Relaxed structures: BaPbTi2O6

One point defect at a time was put into BaPbTi2O6: O vacancy (next to 1 Ti); Li interstitial. The perfect cell has 30 atoms. Its lattice was held, and the atoms relaxed.

A neutral O vacancy (next to 1 Ti) in BaPbTi2O6 (I4mm), 30-atom cell, relaxed in PBEsol (Quantum ESPRESSO):
29
Lattice="3.9255 3.9255 0 -3.9255 3.9255 0 0 3.9255 12.3264" pbc="T T T"
Pb 0 3.926 0.009
O -1.963 5.888 0.215
O 1.963 5.888 0.19
Ba 0 7.851 0.163
Ti 1.963 5.888 2.079
O -0.001 1.941 2.258
O -1.985 3.924 2.258
O 1.985 3.927 2.258
Ti -1.963 5.888 2.307
O 0.001 5.91 2.258
Pb 0 7.851 4.022
Ba 0 3.926 4.23
O -1.963 5.888 4.31
O 1.963 5.888 4.283
Ti 1.963 5.888 6.094
Ti -1.963 5.888 6.299
O 0.017 5.871 6.385
O 1.98 7.834 6.385
O -1.98 7.868 6.385
O -0.017 9.831 6.385
Pb 0 3.926 8.213
O -1.963 5.888 8.429
Ba 0 7.851 8.356
Ti -1.963 5.888 10.348
O 0.018 5.913 10.467
O 1.938 7.833 10.467
O -1.938 7.869 10.467
O -0.018 9.789 10.467
Ti 1.963 5.888 10.689

A neutral Li interstitial in BaPbTi2O6 (I4mm), 30-atom cell, spin-polarized, relaxed in PBEsol (Quantum ESPRESSO):
{"group": "I4mm", "cell": {"a": 5.552, "c": 24.653}, "sites": [["Ba", "2a", 0, 0, 0.3444], ["Ba", "2a", 0, 0, 0.6757], ["Ba", "2a", 0, 0, 0.9975], ["Li", "2a", 0, 0, 0.099], ["O", "4b", 0, 0.5, 0.0004], ["O", "4b", 0, 0.5, 0.1687], ["O", "4b", 0, 0.5, 0.3364], ["O", "8c", 0.2451, 0.2451, 0.9181], ["O", "8c", 0.2459, 0.2459, 0.2543], ["O", "8c", 0.2483, 0.2483, 0.0852], ["Pb", "2a", 0, 0, 0.198], ["Pb", "2a", 0, 0, 0.5171], ["Pb", "2a", 0, 0, 0.8497], ["Ti", "4b", 0, 0.5, 0.0951], ["Ti", "4b", 0, 0.5, 0.2633], ["Ti", "4b", 0, 0.5, 0.4265]]}
